Relaxed structures: Ag6SnSb

In Ag6SnSb, one Sn atom in 4 was replaced by Mg, Ga or In. All runs used one cell of 32 atoms, in which the atoms and the lattice relaxed.

Ag6SnSb (P4/mmm), relaxed in HSEsol:
{"group": "P4/mmm", "cell": {"a": 4.192, "c": 8.412}, "sites": [["Ag", "1a", 0, 0, 0], ["Ag", "1b", 0, 0, 0.5], ["Ag", "4i", 0, 0.5, 0.2475], ["Sb", "1d", 0.5, 0.5, 0.5], ["Sn", "1c", 0.5, 0.5, 0]]}

Mg substituting for Sn in Ag6SnSb (P4/mmm), 1 in 4, relaxed in r2SCAN:
{"group": "I4/mmm", "cell": {"a": 8.426, "c": 17.044}, "sites": [["Ag", "8f", 0.25, 0.25, 0.25], ["Ag", "8h", 0.2472, 0.2472, 0], ["Ag", "16n", 0, 0.2466, 0.1215], ["Ag", "16n", 0, 0.2511, 0.3767], ["Mg", "2a", 0, 0, 0], ["Sb", "4d", 0, 0.5, 0.25], ["Sb", "4e", 0, 0, 0.2491], ["Sn", "2b", 0, 0, 0.5], ["Sn", "4c", 0, 0.5, 0]]}

Mg substituting for Sn in Ag6SnSb (P4/mmm), 1 in 4, relaxed in PBEsol:
{"group": "I4/mmm", "cell": {"a": 8.323, "c": 16.838}, "sites": [["Ag", "8f", 0.25, 0.25, 0.25], ["Ag", "8h", 0.2476, 0.2476, 0], ["Ag", "16n", 0, 0.2472, 0.1219], ["Ag", "16n", 0, 0.2507, 0.3765], ["Mg", "2a", 0, 0, 0], ["Sb", "4d", 0, 0.5, 0.25], ["Sb", "4e", 0, 0, 0.2491], ["Sn", "2b", 0, 0, 0.5], ["Sn", "4c", 0, 0.5, 0]]}

Mg substituting for Sn in Ag6SnSb (P4/mmm), 1 in 4, relaxed in HSE06:
{"group": "I4/mmm", "cell": {"a": 8.461, "c": 17.118}, "sites": [["Ag", "8f", 0.25, 0.25, 0.25], ["Ag", "8h", 0.248, 0.248, 0.5], ["Ag", "16n", 0, 0.2476, 0.3775], ["Ag", "16n", 0, 0.251, 0.1241], ["Mg", "2b", 0, 0, 0.5], ["Sb", "4d", 0, 0.5, 0.25], ["Sb", "4e", 0, 0, 0.2513], ["Sn", "2a", 0, 0, 0], ["Sn", "4c", 0, 0.5, 0]]}

Ga substituting for Sn in Ag6SnSb (P4/mmm), 1 in 4, relaxed in r2SCAN:
{"group": "I4/mmm", "cell": {"a": 8.444, "c": 16.955}, "sites": [["Ag", "8f", 0.25, 0.25, 0.25], ["Ag", "8h", 0.246, 0.246, 0], ["Ag", "16n", 0, 0.2453, 0.121], ["Ag", "16n", 0, 0.2514, 0.3769], ["Ga", "2a", 0, 0, 0], ["Sb", "4d", 0, 0.5, 0.25], ["Sb", "4e", 0, 0, 0.2499], ["Sn", "2b", 0, 0, 0.5], ["Sn", "4c", 0, 0.5, 0]]}

Ga substituting for Sn in Ag6SnSb (P4/mmm), 1 in 4, relaxed in PBEsol:
{"group": "I4/mmm", "cell": {"a": 8.339, "c": 16.743}, "sites": [["Ag", "8f", 0.25, 0.25, 0.25], ["Ag", "8h", 0.2461, 0.2461, 0.5], ["Ag", "16n", 0, 0.2455, 0.3787], ["Ag", "16n", 0, 0.2512, 0.1232], ["Ga", "2b", 0, 0, 0.5], ["Sb", "4d", 0, 0.5, 0.25], ["Sb", "4e", 0, 0, 0.25], ["Sn", "2a", 0, 0, 0], ["Sn", "4c", 0, 0.5, 0]]}

Ga substituting for Sn in Ag6SnSb (P4/mmm), 1 in 4, relaxed in HSE06:
{"group": "I4/mmm", "cell": {"a": 8.482, "c": 17.014}, "sites": [["Ag", "8f", 0.25, 0.25, 0.25], ["Ag", "8h", 0.2464, 0.2464, 0.5], ["Ag", "16n", 0, 0.2462, 0.3781], ["Ag", "16n", 0, 0.2513, 0.1238], ["Ga", "2b", 0, 0, 0.5], ["Sb", "4d", 0, 0.5, 0.25], ["Sb", "4e", 0, 0, 0.2502], ["Sn", "2a", 0, 0, 0], ["Sn", "4c", 0, 0.5, 0]]}

In substituting for Sn in Ag6SnSb (P4/mmm), 1 in 4, relaxed in r2SCAN:
{"group": "I4/mmm", "cell": {"a": 8.466, "c": 17.018}, "sites": [["Ag", "8f", 0.25, 0.25, 0.25], ["Ag", "8h", 0.248, 0.248, 0], ["Ag", "16n", 0, 0.2487, 0.123], ["Ag", "16n", 0, 0.2507, 0.3769], ["In", "2a", 0, 0, 0], ["Sb", "4d", 0, 0.5, 0.25], ["Sb", "4e", 0, 0, 0.2503], ["Sn", "2b", 0, 0, 0.5], ["Sn", "4c", 0, 0.5, 0]]}

In substituting for Sn in Ag6SnSb (P4/mmm), 1 in 4, relaxed in PBEsol:
{"group": "I4/mmm", "cell": {"a": 8.36, "c": 16.805}, "sites": [["Ag", "8f", 0.25, 0.25, 0.25], ["Ag", "8h", 0.2481, 0.2481, 0.5], ["Ag", "16n", 0, 0.2488, 0.3768], ["Ag", "16n", 0, 0.2505, 0.1232], ["In", "2b", 0, 0, 0.5], ["Sb", "4d", 0, 0.5, 0.25], ["Sb", "4e", 0, 0, 0.2497], ["Sn", "2a", 0, 0, 0], ["Sn", "4c", 0, 0.5, 0]]}

In substituting for Sn in Ag6SnSb (P4/mmm), 1 in 4, relaxed in HSE06:
{"group": "I4/mmm", "cell": {"a": 8.504, "c": 17.077}, "sites": [["Ag", "8f", 0.25, 0.25, 0.25], ["Ag", "8h", 0.2482, 0.2482, 0.5], ["Ag", "16n", 0, 0.2492, 0.3763], ["Ag", "16n", 0, 0.2507, 0.1237], ["In", "2b", 0, 0, 0.5], ["Sb", "4d", 0, 0.5, 0.25], ["Sb", "4e", 0, 0, 0.2498], ["Sn", "2a", 0, 0, 0], ["Sn", "4c", 0, 0.5, 0]]}

In substituting for Sn in Ag6SnSb (P4/mmm), 1 in 4, relaxed in HSEsol:
{"group": "I4/mmm", "cell": {"a": 8.371, "c": 16.833}, "sites": [["Ag", "8f", 0.25, 0.25, 0.25], ["Ag", "8h", 0.2483, 0.2483, 0.5], ["Ag", "16n", 0, 0.249, 0.3765], ["Ag", "16n", 0, 0.2507, 0.1235], ["In", "2b", 0, 0, 0.5], ["Sb", "4d", 0, 0.5, 0.25], ["Sb", "4e", 0, 0, 0.2497], ["Sn", "2a", 0, 0, 0], ["Sn", "4c", 0, 0.5, 0]]}
